Relaxed structures from a DFT study of interstitial Fe in ZnO (P63mc)

They can include metastable forms and reference structures, such as a clean host or a free molecule. Learned potentials proposed many of the starting structures, and made any amorphous part.

A periodic cell (FeO36Zn36, charge +2, atomic moments summing to 3.9 μB), relaxed in r2SCAN:
73
Lattice="9.7064 0 0 4.8532 8.406 0 0 0 10.4233" pbc="T T T"
Fe 9.697 0.001 1.398
O 9.699 1.826 1.942
O 6.43 7.499 1.94
O 12.96 7.494 1.939
O 3.252 1.884 1.957
O 6.43 1.886 1.958
O 4.843 4.641 1.96
O 8.077 4.669 1.97
O 11.318 4.669 1.969
O 9.698 7.476 1.968
Zn 4.838 0.929 2.613
Zn 3.22 3.735 2.612
Zn 6.463 3.738 2.614
Zn 9.697 3.756 2.59
Zn 8.099 6.526 2.591
Zn 11.286 6.521 2.599
Zn 1.795 1.037 2.812
Zn 7.88 1.028 2.809
Zn 4.827 6.326 2.809
O 9.706 3.731 4.549
O 4.852 0.952 4.575
O 3.242 3.743 4.574
O 6.463 3.743 4.577
O 8.073 6.556 4.55
O 11.339 6.557 4.554
O 8.078 0.949 4.688
O 1.622 0.95 4.693
O 4.851 6.541 4.688
Zn 8.089 4.68 5.184
Zn 11.328 4.679 5.183
Zn 9.707 7.485 5.182
Zn 3.277 1.905 5.275
Zn 6.429 1.905 5.278
Zn 9.704 1.909 5.275
Zn 4.853 4.633 5.275
Zn 6.494 7.47 5.275
Zn 12.92 7.472 5.28
O 8.07 4.666 7.148
O 11.328 4.668 7.146
O 9.698 7.489 7.145
O 3.234 1.879 7.223
O 6.448 1.877 7.229
O 9.693 1.879 7.241
O 4.843 4.664 7.226
O 6.468 7.468 7.242
O 12.924 7.472 7.245
Zn 1.621 0.945 7.792
Zn 4.836 0.922 7.829
Zn 8.06 0.945 7.805
Zn 3.213 3.744 7.831
Zn 6.47 3.746 7.833
Zn 9.7 3.781 7.759
Zn 4.84 6.524 7.805
Zn 8.12 6.519 7.757
Zn 11.276 6.519 7.759
O 9.703 3.811 9.745
O 8.147 6.505 9.743
O 11.253 6.504 9.743
O 1.62 0.943 9.805
O 4.852 0.933 9.799
O 8.088 0.937 9.819
O 3.232 3.749 9.802
O 6.47 3.747 9.803
O 4.849 6.56 9.822
Zn 9.708 1.98 10.197
Zn 6.569 7.431 10.193
Zn 12.834 7.42 10.197
Zn 3.254 1.885 10.403
Zn 6.454 1.884 10.405
Zn 4.854 4.671 10.406
Zn 8.078 4.669 10.42
Zn 11.331 4.668 10.419
Zn 9.702 7.489 10.418

A periodic cell (FeO36Zn36, charge +4, atomic moments summing to 2 μB), relaxed in r2SCAN:
73
Lattice="9.7064 0 0 4.8532 8.406 0 0 0 10.4233" pbc="T T T"
Zn 3.245 1.868 0.036
Zn 6.482 1.869 0.035
Fe 9.71 0.208 0.878
O 6.254 7.641 1.841
O 13.159 7.633 1.838
O 9.713 1.628 1.934
O 4.859 4.671 1.942
O 9.713 7.486 1.938
O 3.237 1.862 1.988
O 6.482 1.863 1.988
O 8.086 4.655 1.951
O 11.339 4.652 1.955
Zn 4.858 0.948 2.626
Zn 3.273 3.726 2.62
Zn 6.444 3.727 2.618
Zn 9.71 3.749 2.564
Zn 8.158 6.499 2.575
Zn 11.276 6.503 2.568
Zn 4.856 6.425 2.709
Zn 1.784 0.97 2.839
Zn 7.931 0.967 2.839
O 9.714 3.692 4.513
O 8.065 6.564 4.498
O 11.356 6.566 4.493
O 4.859 0.952 4.58
O 3.27 3.727 4.573
O 6.448 3.729 4.572
O 4.854 6.53 4.621
O 1.618 0.932 4.735
O 8.102 0.935 4.735
Zn 8.074 4.671 5.101
Zn 11.356 4.675 5.101
Zn 9.714 7.486 5.14
Zn 3.287 1.899 5.27
Zn 6.433 1.901 5.269
Zn 9.716 1.897 5.312
Zn 4.859 4.659 5.274
Zn 6.471 7.427 5.263
Zn 12.946 7.431 5.265
O 8.035 4.665 7.066
O 11.376 4.661 7.063
O 9.706 7.485 7.104
O 3.237 1.863 7.253
O 6.469 1.862 7.254
O 4.853 4.687 7.253
O 6.465 7.434 7.253
O 12.945 7.431 7.256
O 9.706 1.874 7.387
Zn 9.704 3.918 7.61
Zn 1.681 0.873 7.71
Zn 8.026 0.872 7.707
Zn 8.137 6.5 7.7
Zn 11.27 6.495 7.699
Zn 4.851 0.905 7.827
Zn 3.231 3.744 7.816
Zn 6.471 3.743 7.818
Zn 4.853 6.522 7.868
Zn 9.709 2.084 9.556
O 9.712 3.913 9.63
O 11.205 6.441 9.684
O 8.222 6.451 9.685
O 4.862 0.943 9.809
O 3.243 3.715 9.796
O 6.477 3.717 9.797
O 4.859 6.712 9.947
O 1.444 0.845 10.036
O 8.275 0.84 10.036
Zn 6.718 7.295 10.29
Zn 12.71 7.287 10.279
Zn 8.085 4.628 10.408
Zn 11.343 4.619 10.414
Zn 4.86 4.656 10.411
Zn 9.72 7.493 10.393

A periodic cell (FeO36Zn36, charge +4, atomic moments summing to 3.9 μB), relaxed in r2SCAN:
73
Lattice="9.7064 0 0 4.8532 8.406 0 0 0 10.4233" pbc="T T T"
Zn 3.215 1.814 0.013
Zn 6.506 1.809 0.01
Zn 8.089 4.641 0.008
Zn 11.341 4.634 0.003
Fe 9.71 0.35 0.986
O 4.86 4.662 1.949
O 6.314 7.622 1.872
O 13.1 7.614 1.867
O 3.24 1.872 1.975
O 6.477 1.871 1.972
O 8.083 4.699 1.97
O 11.334 4.698 1.967
O 9.708 7.497 1.957
O 9.709 1.799 2.126
Zn 8.078 6.583 2.546
Zn 11.339 6.58 2.547
Zn 4.858 0.954 2.609
Zn 3.246 3.741 2.588
Zn 6.467 3.737 2.591
Zn 9.711 3.778 2.598
Zn 4.853 6.435 2.688
Zn 1.784 1.013 2.855
Zn 7.928 1.006 2.853
O 8.06 6.576 4.507
O 11.357 6.572 4.507
O 4.86 0.952 4.579
O 3.255 3.72 4.557
O 6.464 3.719 4.559
O 9.709 3.736 4.58
O 4.855 6.52 4.616
O 1.617 0.94 4.754
O 8.1 0.937 4.752
Zn 8.063 4.698 5.109
Zn 11.359 4.693 5.111
Zn 9.711 7.475 5.134
Zn 4.857 4.634 5.224
Zn 3.283 1.893 5.269
Zn 6.434 1.892 5.269
Zn 9.709 1.917 5.308
Zn 6.467 7.434 5.26
Zn 12.946 7.433 5.262
O 8.031 4.684 7.08
O 11.388 4.679 7.081
O 9.711 7.468 7.109
O 3.246 1.848 7.24
O 6.472 1.847 7.241
O 4.859 4.613 7.193
O 6.465 7.42 7.236
O 12.958 7.42 7.239
O 9.712 1.887 7.375
Zn 9.708 3.923 7.606
Zn 1.683 0.859 7.745
Zn 8.034 0.86 7.747
Zn 8.133 6.516 7.75
Zn 11.288 6.512 7.748
Zn 4.855 0.894 7.832
Zn 3.224 3.723 7.826
Zn 6.488 3.721 7.825
Zn 4.857 6.456 7.807
Zn 9.711 2.089 9.531
O 9.71 3.926 9.625
O 8.182 6.478 9.722
O 11.237 6.471 9.722
O 4.859 0.93 9.8
O 3.216 3.674 9.795
O 6.515 3.67 9.793
O 4.857 6.471 9.81
O 1.466 0.837 9.932
O 8.253 0.834 9.931
Zn 12.834 7.246 10.249
Zn 6.581 7.252 10.252
Zn 4.868 4.557 10.407
Zn 9.715 7.482 10.416

A periodic cell (FeO36Zn36), relaxed in r2SCAN:
73
Lattice="9.7064 0 0 4.8532 8.406 0 0 0 10.4233" pbc="T T T"
Zn 3.215 1.854 0.025
Zn 8.087 4.669 0.007
Zn 11.333 4.68 0.005
Zn 9.721 7.476 0.003
Fe 0.23 0.141 1.492
O 9.478 1.955 1.844
O 6.409 7.243 1.853
O 3.215 1.851 2.008
O 6.401 1.87 1.968
O 4.821 4.588 1.965
O 8.08 4.671 1.976
O 11.334 4.699 1.983
O 9.735 7.465 1.981
O 13.136 7.566 2.002
Zn 4.832 0.917 2.624
Zn 3.206 3.719 2.623
Zn 6.47 3.729 2.594
Zn 9.708 3.774 2.592
Zn 8.118 6.524 2.591
Zn 11.382 6.571 2.577
Zn 7.934 1.053 2.777
Zn 4.877 6.322 2.777
Zn 1.787 0.995 2.916
O 11.357 6.555 4.541
O 4.849 0.942 4.592
O 3.244 3.723 4.593
O 6.474 3.733 4.571
O 9.73 3.733 4.562
O 8.097 6.558 4.56
O 8.086 0.957 4.689
O 4.873 6.513 4.69
O 1.652 0.945 4.796
Zn 8.098 4.675 5.172
Zn 11.346 4.691 5.196
Zn 9.735 7.476 5.197
Zn 12.948 7.47 5.244
Zn 3.307 1.906 5.337
Zn 6.436 1.894 5.267
Zn 9.706 1.91 5.284
Zn 4.863 4.618 5.269
Zn 6.505 7.439 5.293
O 8.072 4.66 7.14
O 6.439 1.873 7.218
O 4.846 4.63 7.22
O 11.34 4.682 7.166
O 9.723 7.475 7.167
O 12.927 7.458 7.203
O 3.232 1.862 7.28
O 9.699 1.877 7.252
O 6.474 7.457 7.258
Zn 1.608 0.927 7.841
Zn 8.056 0.922 7.77
Zn 6.479 3.734 7.841
Zn 9.707 3.78 7.762
Zn 4.829 6.503 7.773
Zn 8.127 6.513 7.77
Zn 11.311 6.53 7.831
Zn 4.849 0.911 7.858
Zn 3.216 3.736 7.858
O 8.028 0.934 9.739
O 9.714 3.814 9.734
O 4.826 6.476 9.741
O 8.158 6.508 9.742
O 4.828 0.931 9.824
O 3.216 3.713 9.824
O 6.479 3.735 9.806
O 11.338 6.545 9.811
O 1.588 0.916 9.859
Zn 9.632 1.963 10.214
Zn 6.512 7.362 10.221
Zn 12.956 7.478 10.345
Zn 6.449 1.87 10.421
Zn 4.845 4.639 10.418

A periodic cell (FeO36Zn36, atomic moments summing to 3.9 μB), relaxed in r2SCAN:
73
Lattice="9.7064 0 0 4.8532 8.406 0 0 0 10.4233" pbc="T T T"
Zn 8.082 4.649 0.003
Zn 9.704 7.487 0.001
Fe 14.543 8.381 1.153
O 9.744 1.742 1.931
O 12.95 7.469 1.91
O 3.28 1.882 1.964
O 6.463 1.885 1.966
O 8.11 4.634 1.97
O 11.329 4.633 1.964
O 4.865 4.665 1.965
O 6.491 7.482 1.954
O 9.72 7.461 1.967
Zn 4.87 0.92 2.607
Zn 3.256 3.735 2.615
Zn 6.471 3.739 2.62
Zn 9.719 3.68 2.566
Zn 8.122 6.498 2.603
Zn 11.314 6.495 2.59
Zn 1.802 0.966 2.771
Zn 7.943 0.967 2.757
Zn 4.873 6.401 2.771
O 9.711 3.69 4.533
O 4.859 0.942 4.571
O 3.262 3.736 4.579
O 6.456 3.738 4.585
O 8.092 6.528 4.566
O 11.347 6.535 4.553
O 1.642 0.929 4.68
O 8.078 0.932 4.668
O 4.862 6.546 4.674
Zn 8.102 4.648 5.166
Zn 11.327 4.652 5.15
Zn 9.719 7.477 5.162
Zn 3.279 1.892 5.264
Zn 6.439 1.891 5.261
Zn 9.715 1.865 5.264
Zn 4.858 4.659 5.278
Zn 6.508 7.453 5.271
Zn 12.931 7.458 5.274
O 8.081 4.658 7.134
O 11.336 4.652 7.119
O 9.705 7.499 7.129
O 3.251 1.893 7.222
O 6.45 1.896 7.22
O 9.705 1.865 7.239
O 4.854 4.719 7.243
O 6.483 7.469 7.244
O 12.929 7.47 7.248
Zn 9.709 3.775 7.741
Zn 8.131 6.513 7.738
Zn 11.274 6.503 7.724
Zn 1.645 0.943 7.795
Zn 4.849 0.927 7.829
Zn 8.054 0.95 7.79
Zn 3.236 3.764 7.822
Zn 6.471 3.766 7.825
Zn 4.855 6.573 7.87
O 9.702 3.805 9.723
O 8.191 6.465 9.713
O 11.204 6.456 9.701
O 1.639 0.936 9.807
O 4.852 0.932 9.8
O 8.052 0.942 9.803
O 3.256 3.773 9.794
O 6.448 3.779 9.797
O 4.845 6.688 9.914
Zn 9.703 1.979 10.15
Zn 12.714 7.428 10.205
Zn 6.686 7.428 10.253
Zn 3.261 1.91 10.416
Zn 6.437 1.917 10.417
Zn 11.33 4.643 10.421
Zn 4.85 4.741 10.418

A periodic cell (FeO36Zn36, charge +1, atomic moments summing to 3 μB), relaxed in r2SCAN:
73
Lattice="9.7064 0 0 4.8532 8.406 0 0 0 10.4233" pbc="T T T"
Fe 0.4 0.256 1.742
O 9.41 1.948 1.81
O 6.393 7.221 1.823
O 6.402 1.891 1.95
O 3.296 1.904 1.96
O 4.827 4.613 1.952
O 8.065 4.67 1.957
O 11.299 4.663 1.969
O 9.688 7.469 1.969
O 12.976 7.503 1.985
Zn 4.87 0.913 2.603
Zn 6.459 3.738 2.588
Zn 9.674 3.749 2.569
Zn 3.211 3.761 2.6
Zn 8.087 6.516 2.569
Zn 11.306 6.531 2.572
Zn 7.87 0.965 2.735
Zn 4.766 6.349 2.729
Zn 2.009 1.113 3.055
O 9.704 3.72 4.538
O 11.311 6.54 4.54
O 8.07 6.558 4.537
O 4.845 0.941 4.574
O 3.228 3.741 4.572
O 6.459 3.737 4.562
O 4.84 6.519 4.646
O 8.058 0.945 4.651
O 1.683 0.974 4.889
Zn 8.086 4.676 5.163
Zn 11.312 4.678 5.194
Zn 9.702 7.473 5.198
Zn 12.91 7.463 5.22
Zn 6.438 1.898 5.26
Zn 9.67 1.893 5.258
Zn 4.854 4.638 5.255
Zn 6.467 7.431 5.26
Zn 3.365 1.957 5.363
O 8.067 4.667 7.13
O 6.441 1.879 7.207
O 9.675 1.884 7.221
O 4.84 4.649 7.203
O 11.322 4.678 7.159
O 6.463 7.448 7.22
O 9.707 7.479 7.162
O 12.908 7.458 7.176
O 3.264 1.896 7.282
Zn 1.615 0.939 7.737
Zn 8.053 0.917 7.77
Zn 6.468 3.743 7.827
Zn 9.692 3.773 7.762
Zn 4.816 6.524 7.77
Zn 8.109 6.519 7.766
Zn 11.299 6.529 7.821
Zn 4.86 0.912 7.86
Zn 3.211 3.768 7.862
O 1.616 0.947 9.724
O 8.046 0.922 9.74
O 9.699 3.799 9.735
O 4.811 6.523 9.741
O 8.127 6.524 9.74
O 4.841 0.936 9.822
O 3.22 3.746 9.823
O 6.468 3.746 9.793
O 11.314 6.543 9.795
Zn 9.668 1.928 10.185
Zn 6.488 7.429 10.188
Zn 3.211 1.869 10.394
Zn 6.466 1.879 10.403
Zn 4.85 4.677 10.404
Zn 8.078 4.677 10.411
Zn 11.315 4.682 10.413
Zn 9.706 7.479 10.412
Zn 12.926 7.475 10.385

A periodic cell (FeO36Zn36, charge +3, atomic moments summing to 4.8 μB), relaxed in r2SCAN:
73
Lattice="9.7064 0 0 4.8532 8.406 0 0 0 10.4233" pbc="T T T"
Zn 3.204 1.822 0.041
Zn 6.494 1.821 0.039
Zn 8.079 4.644 0.029
Zn 11.327 4.641 0.023
Zn 9.706 7.484 0.008
Fe 9.701 0.382 1.006
O 6.303 7.639 1.896
O 13.093 7.629 1.894
O 3.222 1.879 2.003
O 6.469 1.878 1.999
O 4.848 4.674 1.961
O 8.068 4.71 1.988
O 11.324 4.702 1.984
O 9.698 7.506 1.971
O 9.696 1.811 2.162
Zn 4.846 0.961 2.633
Zn 6.451 3.747 2.621
Zn 3.237 3.752 2.619
Zn 9.693 3.794 2.618
Zn 8.065 6.591 2.562
Zn 11.324 6.581 2.56
Zn 4.843 6.444 2.708
Zn 1.772 1.021 2.898
Zn 7.91 1.01 2.894
O 8.059 6.594 4.516
O 11.349 6.59 4.513
O 4.85 0.965 4.598
O 3.245 3.728 4.578
O 6.454 3.726 4.579
O 9.7 3.751 4.592
O 4.851 6.526 4.632
O 8.093 0.948 4.787
O 1.605 0.951 4.79
Zn 8.051 4.716 5.121
Zn 11.353 4.712 5.122
Zn 9.707 7.491 5.168
Zn 3.28 1.91 5.303
Zn 6.422 1.909 5.305
Zn 9.701 1.939 5.327
Zn 4.85 4.639 5.258
Zn 6.466 7.439 5.277
Zn 12.943 7.437 5.277
O 8.008 4.69 7.093
O 11.374 4.684 7.093
O 9.704 7.476 7.14
O 4.841 4.616 7.223
O 3.223 1.845 7.273
O 6.46 1.847 7.277
O 6.452 7.422 7.255
O 12.954 7.424 7.257
O 9.696 1.897 7.4
Zn 9.688 3.953 7.61
Zn 1.663 0.857 7.762
Zn 8.023 0.86 7.763
Zn 3.208 3.725 7.834
Zn 6.469 3.728 7.841
Zn 4.849 6.456 7.826
Zn 8.125 6.518 7.757
Zn 11.282 6.516 7.758
Zn 4.839 0.9 7.859
Zn 9.7 2.095 9.518
O 9.7 3.932 9.643
O 8.171 6.483 9.741
O 11.237 6.483 9.74
O 4.848 0.936 9.832
O 3.195 3.675 9.811
O 6.505 3.675 9.816
O 4.852 6.473 9.835
O 1.451 0.844 9.967
O 8.247 0.842 9.97
Zn 12.836 7.245 10.286
Zn 6.574 7.251 10.285
Zn 4.85 4.552 10.419

A periodic cell (FeO36Zn36, charge +2, atomic moments summing to 3.9 μB), relaxed in r2SCAN:
73
Lattice="9.7064 0 0 4.8532 8.406 0 0 0 10.4233" pbc="T T T"
Zn 6.529 1.9 0.024
Zn 11.36 4.687 0.003
Zn 6.452 7.454 0.047
Zn 3.23 2.03 0.232
Zn 9.858 7.383 0.241
O 9.751 1.87 1.919
O 8.118 4.7 1.917
O 6.491 1.879 2.007
O 4.848 4.681 1.952
O 11.349 4.679 1.971
O 6.475 7.468 1.988
O 12.951 7.456 1.953
O 3.251 1.877 2.145
O 9.729 7.47 2.152
Zn 8.135 0.92 2.529
Zn 6.485 3.781 2.532
Zn 1.597 0.914 2.63
Zn 9.722 3.74 2.555
Zn 4.847 6.531 2.618
Zn 8.066 6.521 2.629
Zn 4.901 0.955 2.681
Zn 3.25 3.791 2.66
Zn 11.388 6.512 2.668
O 8.148 0.894 4.501
O 9.73 3.741 4.532
O 6.473 3.798 4.505
O 1.604 0.908 4.605
O 3.243 3.751 4.629
O 4.85 6.531 4.587
O 8.068 6.523 4.604
O 11.346 6.529 4.634
O 4.891 0.947 4.749
Zn 6.645 1.961 5.026
Zn 3.164 1.899 5.141
Zn 9.702 7.382 5.144
Zn 9.698 1.888 5.156
Zn 8.112 4.638 5.16
Zn 4.873 4.678 5.218
Zn 11.322 4.663 5.24
Zn 6.453 7.45 5.207
Zn 12.963 7.479 5.225
Zn 5.022 1.026 6.939
O 6.623 1.947 7.047
O 9.639 1.899 7.132
O 8.091 4.574 7.136
O 3.217 1.77 7.234
O 4.839 4.63 7.194
O 11.33 4.667 7.211
O 6.462 7.451 7.207
O 9.619 7.491 7.237
O 12.913 7.469 7.198
Zn 1.435 0.932 7.703
Zn 8.007 6.357 7.71
Zn 8.081 0.913 7.833
Zn 3.222 3.696 7.826
Zn 6.451 3.725 7.832
Zn 9.723 3.73 7.82
Zn 4.807 6.5 7.804
Zn 11.297 6.534 7.826
Fe 3.653 0.23 8.791
O 1.772 0.921 9.723
O 8.165 6.672 9.726
O 8.13 0.954 9.793
O 3.263 3.747 9.793
O 6.512 3.758 9.793
O 9.744 3.752 9.784
O 4.883 6.55 9.77
O 11.354 6.549 9.794
O 4.844 0.923 10.041
Zn 9.774 1.878 10.382
Zn 4.881 4.691 10.411
Zn 8.136 4.716 10.38
Zn 12.98 7.481 10.411

A periodic cell (FeO36Zn36, charge +2, atomic moments summing to 3.9 μB), relaxed in r2SCAN:
73
Lattice="9.7064 0 0 4.8532 8.406 0 0 0 10.4233" pbc="T T T"
Zn 4.865 4.663 0.04
Zn 8.122 4.668 0.036
Zn 6.49 1.815 0.065
O 3.134 1.966 1.886
O 9.818 1.963 1.9
O 9.666 7.399 1.913
O 4.898 4.606 2.009
O 8.065 4.61 2.003
O 11.337 4.705 1.972
O 13.004 7.407 1.957
O 6.478 7.494 1.966
O 6.48 1.657 2.186
Zn 4.584 0.863 2.309
Zn 8.367 0.873 2.344
Zn 11.327 6.552 2.517
Zn 1.627 0.935 2.61
Zn 6.482 3.63 2.604
Zn 3.234 3.779 2.614
Zn 9.727 3.785 2.608
Zn 4.915 6.474 2.592
Zn 8.049 6.482 2.574
Fe 6.456 0.489 3.989
O 4.673 0.858 4.426
O 8.235 0.907 4.483
O 8.046 6.529 4.547
O 1.629 0.983 4.572
O 3.237 3.826 4.587
O 6.502 3.753 4.586
O 9.75 3.833 4.582
O 4.91 6.521 4.564
O 11.333 6.849 4.559
Zn 3.214 1.96 5.2
Zn 9.78 1.974 5.206
Zn 4.882 4.691 5.24
Zn 8.118 4.714 5.229
Zn 11.351 4.813 5.172
Zn 6.479 7.528 5.194
Zn 9.529 7.437 5.339
Zn 13.136 7.446 5.339
Zn 6.63 2.214 5.621
O 11.337 4.749 7.126
O 3.264 1.905 7.161
O 9.696 1.906 7.166
O 4.905 4.662 7.203
O 8.068 4.66 7.193
O 6.48 7.493 7.157
O 9.685 7.503 7.25
O 12.984 7.497 7.253
O 6.5 1.865 7.425
Zn 1.627 0.957 7.754
Zn 3.23 3.788 7.772
Zn 9.736 3.789 7.781
Zn 4.908 6.527 7.84
Zn 8.051 6.525 7.831
Zn 11.332 6.579 7.833
Zn 8.175 0.931 7.941
Zn 4.805 0.951 7.908
Zn 6.484 3.8 7.988
O 1.636 0.929 9.72
O 3.252 3.791 9.742
O 9.733 3.789 9.749
O 4.907 6.511 9.798
O 8.075 6.511 9.785
O 11.352 6.559 9.792
O 4.845 0.943 9.886
O 8.136 0.934 9.913
O 6.493 3.686 9.93
Zn 3.191 1.938 10.332
Zn 9.791 1.934 10.344
Zn 11.35 4.691 10.412
Zn 9.699 7.429 10.351
Zn 12.999 7.424 10.393
Zn 6.496 7.498 10.413

A periodic cell (FeO36Zn36, charge +1, atomic moments summing to 3 μB), relaxed in r2SCAN:
73
Lattice="9.7064 0 0 4.8532 8.406 0 0 0 10.4233" pbc="T T T"
Zn 3.269 1.897 0.012
Zn 4.797 4.562 0.006
Zn 9.739 7.493 0.013
Zn 5.913 7.136 0.596
O 9.702 1.833 1.953
O 3.204 1.85 1.969
O 6.469 1.869 1.956
O 4.828 4.672 1.984
O 8.055 4.683 1.958
O 11.302 4.662 1.957
O 12.929 7.449 1.977
O 9.672 7.457 1.971
O 6.369 7.414 2.368
Zn 9.681 3.72 2.546
Zn 4.851 0.934 2.563
Zn 8.064 0.914 2.595
Zn 3.196 3.723 2.597
Zn 6.443 3.723 2.605
Zn 11.292 6.518 2.6
Zn 1.603 0.966 2.677
Zn 8.108 6.509 2.68
Zn 4.658 6.428 2.846
O 4.868 0.945 4.526
O 9.716 3.747 4.512
O 8.067 0.918 4.559
O 1.623 0.963 4.65
O 6.445 3.728 4.566
O 3.237 3.769 4.559
O 11.349 6.532 4.563
O 8.111 6.53 4.65
O 4.833 6.527 4.753
Zn 3.285 1.904 5.146
Zn 9.659 1.895 5.131
Zn 8.084 4.621 5.141
Zn 6.47 1.868 5.208
Zn 11.316 4.67 5.203
Zn 6.483 7.481 5.203
Zn 9.753 7.502 5.151
Zn 4.852 4.633 5.275
Zn 12.91 7.495 5.275
O 3.295 1.926 7.116
O 9.613 1.906 7.101
O 8.072 4.579 7.111
O 9.778 7.497 7.122
O 6.466 1.867 7.175
O 4.864 4.694 7.233
O 11.31 4.663 7.176
O 6.545 7.522 7.245
O 12.966 7.471 7.235
Zn 1.587 1.115 7.514
Zn 8.216 6.43 7.521
Zn 4.854 0.938 7.798
Zn 8.063 0.931 7.819
Zn 6.453 3.717 7.822
Zn 9.698 3.733 7.812
Zn 3.237 3.768 7.816
Zn 11.349 6.525 7.812
Zn 4.903 6.567 7.835
Fe 7.299 7.966 9.421
O 1.587 1.155 9.582
O 8.233 6.413 9.597
O 8.088 0.922 9.794
O 4.889 0.959 9.78
O 3.182 3.719 9.782
O 6.455 3.747 9.797
O 9.683 3.728 9.778
O 4.668 6.43 9.81
O 11.275 6.517 9.779
Zn 6.497 1.886 10.412
Zn 9.674 1.88 10.411
Zn 8.081 4.634 10.415
Zn 11.292 4.665 10.411
Zn 12.826 7.482 10.419

A periodic cell (FeO36Zn36, charge +1, atomic moments summing to 3 μB), relaxed in r2SCAN:
73
Lattice="9.7064 0 0 4.8532 8.406 0 0 0 10.4233" pbc="T T T"
Zn 8.016 4.727 0.031
Zn 11.381 4.719 0.033
Zn 6.507 7.441 0.029
Zn 12.909 7.442 0.027
Fe 9.693 2.805 0.832
O 3.21 1.897 1.97
O 6.482 1.896 1.968
O 4.845 4.689 1.958
O 8.103 4.708 2.03
O 11.293 4.711 2.03
O 6.464 7.516 1.99
O 9.7 7.501 1.96
O 12.937 7.52 1.989
O 9.701 1.947 2.421
Zn 4.845 0.967 2.548
Zn 3.229 3.767 2.598
Zn 6.458 3.764 2.597
Zn 4.847 6.55 2.573
Zn 8.088 6.593 2.614
Zn 11.312 6.598 2.613
Zn 1.661 0.934 2.688
Zn 8.029 0.941 2.692
Zn 9.699 4.005 2.977
O 4.851 0.931 4.521
O 4.849 6.534 4.539
O 3.233 3.771 4.565
O 6.465 3.769 4.565
O 8.11 6.542 4.581
O 11.298 6.544 4.579
O 1.635 0.929 4.677
O 8.066 0.929 4.678
O 9.704 3.761 4.863
Zn 9.704 1.833 5.249
Zn 3.283 1.91 5.154
Zn 6.421 1.908 5.155
Zn 4.851 4.687 5.214
Zn 6.466 7.428 5.169
Zn 12.942 7.43 5.175
Zn 9.706 7.504 5.229
Zn 8.016 4.718 5.282
Zn 11.391 4.721 5.285
O 3.298 1.919 7.12
O 6.394 1.919 7.12
O 6.47 7.369 7.135
O 12.922 7.377 7.139
O 4.839 4.674 7.182
O 8.06 4.658 7.237
O 11.324 4.656 7.239
O 9.699 7.489 7.202
O 9.703 1.771 7.338
Zn 1.805 0.824 7.566
Zn 7.891 0.834 7.582
Zn 9.69 3.732 7.718
Zn 4.846 0.946 7.844
Zn 3.244 3.741 7.836
Zn 6.433 3.74 7.836
Zn 4.839 6.523 7.829
Zn 8.102 6.525 7.835
Zn 11.293 6.522 7.836
Zn 9.714 1.335 9.448
O 1.808 0.785 9.58
O 7.905 0.795 9.591
O 9.697 3.808 9.737
O 4.852 0.973 9.803
O 3.232 3.747 9.804
O 6.457 3.752 9.804
O 8.113 6.538 9.8
O 11.3 6.534 9.803
O 4.852 6.572 9.806
Zn 3.209 1.88 10.419
Zn 6.495 1.885 10.416
Zn 4.844 4.685 10.414
Zn 9.708 7.517 10.411

A periodic cell (FeO36Zn36, charge +4, atomic moments summing to 1.9 μB), relaxed in r2SCAN:
73
Lattice="9.7064 0 0 4.8532 8.406 0 0 0 10.4233" pbc="T T T"
Zn 11.359 4.683 0.016
Zn 6.379 7.409 0.086
Zn 3.18 2.072 0.322
Zn 9.863 7.31 0.321
O 6.498 1.88 1.911
O 9.763 1.875 1.875
O 4.862 4.684 1.945
O 8.13 4.702 1.88
O 12.962 7.466 1.946
O 11.342 4.67 1.976
O 6.459 7.455 2.007
O 3.24 1.879 2.225
O 9.724 7.463 2.222
Zn 8.144 0.926 2.501
Zn 6.494 3.781 2.505
Zn 1.549 0.885 2.633
Zn 4.936 0.977 2.597
Zn 9.724 3.736 2.565
Zn 4.831 6.521 2.641
Zn 8.022 6.49 2.635
Zn 3.259 3.851 2.659
Zn 11.44 6.489 2.654
O 8.169 0.9 4.471
O 9.746 3.749 4.538
O 6.49 3.816 4.474
O 1.609 0.9 4.626
O 3.252 3.772 4.639
O 4.843 6.527 4.602
O 8.066 6.535 4.627
O 11.366 6.525 4.634
O 4.916 0.967 4.732
Zn 3.197 1.899 4.797
Zn 9.719 7.417 4.796
Zn 6.714 2.004 5.027
Zn 9.707 1.901 5.159
Zn 8.129 4.642 5.164
Zn 4.893 4.677 5.236
Zn 6.435 7.44 5.222
Zn 12.97 7.495 5.233
Zn 11.331 4.669 5.277
Zn 5.007 1.014 6.801
O 6.61 1.944 7.024
O 9.66 1.896 7.138
O 8.101 4.604 7.144
O 4.813 4.6 7.201
O 11.35 4.674 7.245
O 6.433 7.442 7.218
O 12.864 7.461 7.199
O 3.336 1.615 7.624
O 9.542 7.675 7.625
Zn 1.443 0.919 7.671
Zn 7.99 6.38 7.68
Zn 8.07 0.91 7.786
Zn 6.449 3.725 7.788
Zn 9.727 3.737 7.789
Zn 4.761 6.481 7.78
Zn 3.228 3.679 7.885
Zn 11.276 6.543 7.883
Fe 3.592 0.2 8.888
O 1.915 0.837 9.723
O 4.861 6.536 9.746
O 8.159 6.842 9.724
O 8.134 0.942 9.755
O 3.261 3.736 9.845
O 6.509 3.761 9.758
O 9.755 3.753 9.756
O 11.345 6.548 9.843
O 4.757 0.87 10.01
Zn 6.55 1.905 10.371
Zn 9.725 1.902 10.359
Zn 8.139 4.644 10.368
Zn 4.883 4.693 10.41
Zn 12.983 7.477 10.412
